Relaxed structures: Ga3AlSb4

One point defect at a time was put into Ga3AlSb4: Sb vacancy (site 2 of 4); Sb vacancy (site 4 of 4). The perfect cell has 32 atoms. Its lattice was held, and the atoms relaxed.

Ga3AlSb4 (Pm), relaxed in r2SCAN+D4:
{"group": "Pm", "cell": {"a": 7.108, "b": 4.32, "c": 7.46, "beta": 90.04}, "sites": [["Al", "1a", 0.5002, 0, 0.6671], ["Ga", "1a", 0.0006, 0, 0.3327], ["Ga", "1b", 0.0009, 0.5, 0.8338], ["Ga", "1b", 0.5002, 0.5, 0.1666], ["Sb", "1a", 0.3741, 0, 0.332], ["Sb", "1a", 0.8757, 0, 0.6669], ["Sb", "1b", 0.3739, 0.5, 0.834], ["Sb", "1b", 0.874, 0.5, 0.1669]]}

A neutral Sb vacancy (site 2 of 4) in Ga3AlSb4 (Pm), 32-atom cell, relaxed in r2SCAN:
31
Lattice="-7.1387 0 7.4929 7.1411 0 7.4953 -7.1399 8.6676 -0.0012" pbc="T T T"
Sb -2.733 2.038 1.481
Sb 0.89 0 2.421
Al -3.54 4.43 2.408
Ga 0.532 0 5.012
Sb 4.382 0 5.001
Ga -7.178 4.276 4.963
Sb -2.701 4.392 4.977
Ga -0.038 4.392 4.965
Ga -3.542 1.892 5.756
Ga -10.682 6.776 5.755
Sb -6.242 2.136 6.242
Sb 0.889 2.249 6.304
Sb -6.25 6.418 6.303
Ga 3.576 2.14 6.397
Ga -3.564 6.528 6.396
Sb -2.699 2.099 8.461
Sb -9.839 6.568 8.46
Ga -7.219 2.195 8.739
Ga -0.079 6.473 8.74
Ga -0.043 2.133 8.802
Ga -7.183 6.535 8.801
Sb -2.732 6.629 8.975
Al -3.542 0 9.899
Al -3.539 4.238 9.902
Sb -6.241 4.329 9.975
Sb 0.899 4.339 9.976
Sb 0.937 0 10.095
Al 3.588 0 10.854
Ga -0.122 0 12.526
Sb -2.7 4.276 12.471
Sb -6.241 6.532 13.736

A neutral Sb vacancy (site 2 of 4) in Ga3AlSb4 (Pm), 32-atom cell, relaxed in PBEsol:
31
Lattice="-7.1066 0 7.4706 7.1038 0 7.4679 -7.1052 8.6399 0.0013" pbc="T T T"
Sb -2.735 2.006 1.498
Sb 0.875 0 2.402
Al -3.513 4.42 2.396
Ga -7.147 4.256 4.946
Ga -0.041 4.384 4.945
Ga 0.518 0 4.991
Sb 4.351 0 4.983
Sb -2.697 4.38 4.969
Ga -3.508 1.859 5.704
Ga -10.614 6.781 5.706
Sb -6.199 2.126 6.223
Sb 0.875 2.248 6.286
Sb -6.23 6.392 6.287
Ga 3.552 2.13 6.391
Ga -3.553 6.51 6.392
Sb -2.695 2.09 8.405
Sb -9.801 6.55 8.406
Ga -7.2 2.19 8.704
Ga -0.094 6.45 8.702
Ga -0.049 2.122 8.779
Ga -7.154 6.518 8.78
Sb -2.736 6.634 8.968
Al -3.531 0 9.862
Al -3.515 4.22 9.866
Sb -6.213 4.314 9.941
Sb 0.892 4.326 9.94
Sb 0.957 0 10.063
Al 3.593 0 10.898
Sb -2.699 4.26 12.439
Ga -0.126 0 12.478
Sb -6.2 6.514 13.692

A neutral Sb vacancy (site 2 of 4) in Ga3AlSb4 (Pm), 32-atom cell, relaxed in r2SCAN+D4:
31
Lattice="-7.1101 0 7.4618 7.1053 0 7.4573 -7.1077 8.6396 0.0023" pbc="T T T"
Sb -2.725 2.024 1.483
Sb 0.878 0 2.408
Al -3.523 4.418 2.393
Ga -7.148 4.259 4.944
Ga -0.04 4.381 4.942
Ga 0.501 0 4.988
Sb 4.36 0 4.975
Sb -2.694 4.383 4.957
Ga -3.516 1.88 5.718
Ga -10.624 6.759 5.72
Sb -6.207 2.128 6.215
Sb 0.875 2.241 6.274
Sb -6.232 6.398 6.276
Ga 3.553 2.128 6.371
Ga -3.555 6.511 6.373
Sb -2.692 2.089 8.413
Sb -9.8 6.55 8.415
Ga -7.194 2.188 8.697
Ga -0.086 6.452 8.695
Ga -0.046 2.123 8.764
Ga -7.154 6.516 8.766
Sb -2.728 6.616 8.943
Al -3.535 0 9.853
Al -3.526 4.221 9.853
Sb -6.218 4.314 9.931
Sb 0.89 4.326 9.928
Sb 0.941 0 10.05
Al 3.579 0 10.845
Sb -2.696 4.257 12.416
Ga -0.125 0 12.467
Sb -6.209 6.512 13.674

A neutral Sb vacancy (site 4 of 4) in Ga3AlSb4 (Pm), 32-atom cell, relaxed in r2SCAN:
31
Lattice="-7.1387 0 7.4929 7.1411 0 7.4953 -7.1399 8.6676 -0.0012" pbc="T T T"
Sb -2.622 2.181 1.192
Al -3.617 4.346 2.531
Sb -6.309 8.613 2.477
Sb -9.791 8.607 4.941
Ga 0.031 0.001 5.005
Ga -7.109 4.332 5.004
Ga 0.015 4.37 4.988
Sb -2.665 4.417 5.06
Sb -2.665 8.584 5.06
Sb -6.217 2.148 6.222
Ga -3.541 2.169 6.16
Sb 0.923 2.186 6.223
Ga 3.599 2.165 6.161
Sb -6.17 6.501 6.235
Ga -10.794 6.501 6.256
Ga -3.468 6.501 6.694
Ga -7.074 2.17 8.742
Sb -2.621 2.153 8.687
Ga 0.066 2.164 8.743
Sb -9.824 6.501 8.731
Ga -7.17 6.501 8.674
Ga -0.556 6.501 8.832
Al -3.475 4.405 9.872
Al -3.475 8.597 9.872
Sb -6.179 4.386 9.959
Sb 0.832 4.389 9.972
Sb -6.179 8.616 9.959
Al -10.755 8.655 10.024
Sb -2.65 4.394 12.436
Ga -7.123 8.631 12.481
Sb -6.354 6.501 13.865

A neutral Sb vacancy (site 4 of 4) in Ga3AlSb4 (Pm), 32-atom cell, relaxed in PBEsol:
31
Lattice="-7.1066 0 7.4706 7.1038 0 7.4679 -7.1052 8.6399 0.0013" pbc="T T T"
Sb -2.626 2.178 1.222
Sb -6.374 8.541 2.445
Al -3.66 4.356 2.515
Sb -9.754 8.562 4.927
Ga -7.07 4.338 5.009
Sb -2.646 4.38 5.031
Ga 0.034 4.363 4.953
Ga -7.07 8.622 5.009
Sb -2.646 8.58 5.031
Sb -6.191 2.139 6.205
Ga -3.52 2.145 6.157
Sb 0.914 2.181 6.204
Ga 3.586 2.174 6.156
Ga -10.776 6.48 6.257
Sb -6.072 6.48 6.252
Sb 0.715 6.48 6.407
Ga -3.355 6.48 6.66
Sb -2.628 2.142 8.691
Ga 0.059 2.125 8.73
Ga -7.047 2.195 8.731
Sb -9.764 6.48 8.708
Ga -7.109 6.48 8.681
Ga -0.859 6.48 8.785
Al -3.316 4.548 9.759
Al -3.316 8.412 9.759
Sb -6.061 4.382 9.933
Sb 0.729 4.419 9.913
Sb -6.061 8.578 9.933
Al -10.766 8.604 9.985
Sb -2.65 4.398 12.394
Ga -7.073 8.597 12.423

A neutral Sb vacancy (site 4 of 4) in Ga3AlSb4 (Pm), 32-atom cell, relaxed in r2SCAN+D4:
31
Lattice="-7.1101 0 7.4618 7.1053 0 7.4573 -7.1077 8.6396 0.0023" pbc="T T T"
Sb -2.617 2.155 1.196
Al -3.602 4.326 2.527
Sb -6.286 8.593 2.479
Sb -9.764 8.573 4.897
Ga 0.012 0.004 4.992
Ga -7.095 4.316 4.994
Ga 0.017 4.36 4.964
Sb -2.657 4.409 5.051
Sb -2.657 8.55 5.051
Ga -3.525 2.154 6.13
Ga 3.582 2.166 6.128
Sb -6.193 2.139 6.198
Sb 0.915 2.18 6.196
Ga -10.75 6.48 6.232
Sb -6.162 6.48 6.216
Ga -3.482 6.48 6.685
Ga 0.058 2.145 8.706
Ga -7.05 2.174 8.709
Sb -2.619 2.164 8.655
Sb -9.791 6.48 8.7
Ga -7.151 6.48 8.652
Ga -0.548 6.48 8.821
Al -3.419 4.496 9.759
Al -3.419 8.464 9.759
Sb -6.132 4.38 9.916
Sb 0.82 4.366 9.936
Sb -6.132 8.579 9.916
Al -10.712 8.633 9.989
Sb -2.659 4.386 12.355
Ga -7.094 8.599 12.426
Sb -6.342 6.48 13.822
